Relaxed structures: Cu2ZnSnS4

In Cu2ZnSnS4, one Cu atom in 8 (site 2 of 2) was replaced by Mg, Cd or Pb. All runs used one cell of 32 atoms, in which the atoms and the lattice relaxed.

Mg substituting for Cu (site 2 of 2) in Cu2ZnSnS4 (I-4), 1 in 8, relaxed in PBE (GPAW):
{"group": "I-4", "cell": {"a": 7.815, "c": 22.004}, "sites": [["Cu", "2a", 0, 0, 0], ["Cu", "2c", 0, 0.5, 0.25], ["Cu", "2d", 0, 0.5, 0.75], ["Cu", "8g", 0.246, 0.7497, 0.8737], ["Mg", "2b", 0, 0, 0.5], ["S", "8g", 0.0114, 0.7418, 0.4364], ["S", "8g", 0.0153, 0.2537, 0.6904], ["S", "8g", 0.0155, 0.754, 0.9402], ["S", "8g", 0.0158, 0.2523, 0.191], ["Sn", "8g", 0.2419, 0.2485, 0.8723], ["Zn", "4e", 0, 0, 0.2508], ["Zn", "4f", 0, 0.5, 0.502]]}

Cd substituting for Cu (site 2 of 2) in Cu2ZnSnS4 (I-4), 1 in 8, relaxed in PBE (GPAW):
{"group": "I-4", "cell": {"a": 7.832, "c": 22.061}, "sites": [["Cd", "2b", 0, 0, 0.5], ["Cu", "2a", 0, 0, 0], ["Cu", "2c", 0, 0.5, 0.25], ["Cu", "2d", 0, 0.5, 0.75], ["Cu", "8g", 0.2421, 0.7517, 0.8724], ["S", "8g", 0.0141, 0.7351, 0.4339], ["S", "8g", 0.0146, 0.251, 0.192], ["S", "8g", 0.0147, 0.2545, 0.6901], ["S", "8g", 0.0151, 0.754, 0.9403], ["Sn", "8g", 0.2415, 0.2477, 0.8721], ["Zn", "4e", 0, 0, 0.2518], ["Zn", "4f", 0, 0.5, 0.5021]]}

Pb substituting for Cu (site 2 of 2) in Cu2ZnSnS4 (I-4), 1 in 8, relaxed in PBE (GPAW):
{"group": "I-4", "cell": {"a": 7.89, "c": 22.207}, "sites": [["Cu", "2a", 0, 0, 0], ["Cu", "2c", 0, 0.5, 0.25], ["Cu", "2d", 0, 0.5, 0.75], ["Cu", "8g", 0.2363, 0.7516, 0.8711], ["Pb", "2b", 0, 0, 0.5], ["S", "8g", 0.012, 0.7162, 0.426], ["S", "8g", 0.012, 0.2571, 0.6894], ["S", "8g", 0.0145, 0.7535, 0.9407], ["S", "8g", 0.0177, 0.2465, 0.1948], ["Sn", "8g", 0.2365, 0.2411, 0.8699], ["Zn", "4e", 0, 0, 0.2552], ["Zn", "4f", 0, 0.5, 0.5007]]}
